Orthorhombic TbWFe11 from first principles

The starting structure is Materials Project mp-1217563.

VASP relaxed the atoms and the lattice in PBE, with PBE PAW potentials (Fe_pv, Tb_3, W_sv), a 520 eV cutoff, Gaussian smearing of 0.1 eV and 6×6×6 k-points along the computed cell's own vectors. The spins are collinear and spin–orbit coupling is left out, so no moment has an orbital part. An atom's moment is the part within a sphere round it, so the atoms' moments needn't add up to the cell's. In a test, such moments on V to Ni lay typically 0.2 to 0.4 μB from measured ordered moments. In a test, a search of spin orders like the one below ended with antiparallel spins for three in four known antiferromagnets, and with parallel ones for seven in eight ferromagnets.

Computing times, on virtual CPUs of a shared server
Method | k-points | Work | Runs | Total CPU time
PBE (VASP) | 6×6×6 | 1 cell of 13 atoms, relaxed | 7 | 36 h
A total includes any relaxation, mostly from another method's geometry, and further runs for band edges, spin states, other properties or references, whose cells and meshes can differ.

The 4f electrons of Tb are frozen in the core, as in Tb³⁺, so no computed moment includes theirs. By Hund's rules the free ion has 9 μB, from spin and orbit together, and a crystal's field can lower that. The PBE formation energy is against the pure elements, each relaxed by the same method, and has no fitted corrections. In a test on known compounds, such values lay typically 0.05 eV per atom from measured enthalpies, and over 0.18 in one case of ten. It doesn't show whether the crystal is stable against other compounds.

The crystal is orthorhombic, Imm2 (No. 44), with a = 4.685 Å, b = 8.439 Å, c = 8.537 Å. These and the sites are of the conventional cell, and the computed one has 13 atoms.

Element | Site | Position | Spin moment in PBE, without the 4f electrons of Tb (μB)
Fe | 2b | 0, 1/2, 0.2671 | 2.22
Fe | 2b | 1/2, 0, 0.2298 | 1.90
Fe | 4d | 0, 0.2782, 0.5012 | 2.18
Fe | 8e | 0.2503, 0.2500, 0.2484 | 1.75
Fe | 2a | 0, 0, 0.6443 | 1.91
Fe | 4d | 0, 0.3583, 0.9998 | 2.43
Tb | 2a | 0, 0, 0.9936 | −0.37
W | 2a | 0, 0, 0.3693 | −0.65

Net spin moment of the 13-atom cell, without the 4f electrons of Tb: PBE gives 20.72 μB
Formation energy: PBE gives −0.017 eV/atom
Volume: PBE gives 12.98 Å³ per atom

In PBE the state given has antiparallel spins that don't cancel, and no gap or one of under 0.1 eV. Its spins started with sizes of 3 μB on Fe. The crystal was first relaxed from a start with parallel spins, and one other pattern of signs was then tried at that geometry. The first state is the one given. The other had antiparallel spins that cancel, and lay 28 meV per atom of Fe above it. An order that wasn't tried may lie lower. The relaxation kept the symmetry of the atoms and their starting spins. Any distortions of under 0.02 Å were then averaged out.